Sr2RhCdN (P4/mmm)

Sr2RhCdN was modelled from Sr2RhZnN (P4/mmm) by replacing Zn by Cd.

We optimised the atoms and lattice with plane-wave PBEsol in VASP, keeping the symmetry. We then ran the hybrid HSE06 (VASP) on the result. For comparison we relaxed it with the machine-learned potential MACE-MPA-0 and r2SCAN (VASP).

Computing times, on virtual CPUs of a shared Intel Xeon server
Method | k-points | One run
PBEsol (VASP) | 7×7×10 | not given
r2SCAN (VASP) | 7×7×10 | not given
MS0 (VASP) | 7×7×10 | not given
HSE06 (VASP) | 6×6×8 | not given
HSEsol (VASP) | 6×6×8 | not given
MACE-MPA-0 | n/a | under 1 s on 1 CPU
PBEsol+DMFT (w2dynamics) | 12×8×8 | 7.1 min on 8 CPUs
One run is the wall time to compute the 5-atom cell from scratch, at fixed geometry with those k-points, plus any analysis of its bands, orbitals and charges, which differs between methods. HSE06 (VASP) takes its exact exchange from every second k-point along each axis. HSEsol (VASP) takes its exact exchange from every second k-point along each axis. DMFT's k-points and times are for primitive cells, which can have fewer atoms, and one run covers its bands and all the iterations of its loop.

HSE06 tends to make a metal's bands too wide and its moments too large, so a GGA is often nearer to measurement. The density of states is a broadened average over interpolated bands, and can be 20% or more from the value at the Fermi level itself.

The crystal is tetragonal (P4/mmm). Its primitive cell in POSCAR format:
Sr2RhCdN
1.0
5.4016 0 0
0 5.4016 0
0 0 3.7955
N Cd Sr Rh
1 1 2 1
Direct
0 0 0.5
0.5 0.5 0
0 0.5 0.5
0.5 0 0.5
0 0 0

Property | PBEsol | HSE06 | MACE-MPA-0 | r2SCAN
Formation energy (eV/atom) | −0.513 | n/a | −0.417 | −0.549
Volume per atom (Å³) | 22.15 | n/a | 23.84 | 22.87
Bulk modulus (GPa) | 68 | n/a | 50 | 66
Density of states at E_F (states/eV per atom) | 0.40 | 0.25 | n/a | 0.37
Shear modulus (GPa) | 36 | n/a | 25 | 35
Debye temperature from elasticity (K) | 288 | n/a | 242 | 286
Highest phonon at Γ (cm⁻¹) | 730 | n/a | 475 | n/a

It has no band gap in PBEsol. It has none in HSE06 or HSEsol either. Dynamical mean-field theory (PBEsol+DMFT in w2dynamics; U = 4.5 eV and J = 0.67 eV on Rh d; a static U of 6 eV on N p) describes the paramagnet at 600 K. Such results depend on U and J, and some true Mott insulators stay metals. The paramagnet is a Fermi liquid. It has a mass enhancement of 1.0 and no large unscreened d moment.

At 0 K, PBEsol finds no imaginary vibration at the zone centre.